Relaxed structures: Zr3SnO8

In Zr3SnO8, every Zr atom was replaced by Ti, Ge or W. Each began in the structure of Zr3SnO8, and the atoms and the lattice relaxed within its symmetry.

Ti3SnO8 (R-3), unstable to distortion according to a learned potential, relaxed in PBEsol (VASP):
{"group": "R-3", "cell": {"a": 6.99, "c": 8.42}, "sites": [["O", "6c", 0, 0, 0.3359], ["O", "18f", 0.041, 0.7595, 0.1172], ["Sn", "3a", 0, 0, 0], ["Ti", "9e", 0, 0.5, 0]]}

SnGe3O8 (R-3), relaxed in PBEsol (VASP):
{"group": "R-3", "cell": {"a": 6.979, "c": 7.95}, "sites": [["Ge", "9e", 0, 0.5, 0], ["O", "6c", 0, 0, 0.3225], ["O", "18f", 0.0386, 0.7488, 0.1163], ["Sn", "3a", 0, 0, 0]]}

SnW3O8 (R-3), held on the lattice of Zr3SnO8, relaxed in PBEsol (VASP):
{"group": "R-3", "cell": {"a": 7.241, "c": 9.108}, "sites": [["O", "6c", 0, 0, 0.3265], ["O", "18f", 0.0083, 0.6524, 0.8211], ["Sn", "3a", 0, 0, 0], ["W", "9e", 0, 0.5, 0]]}
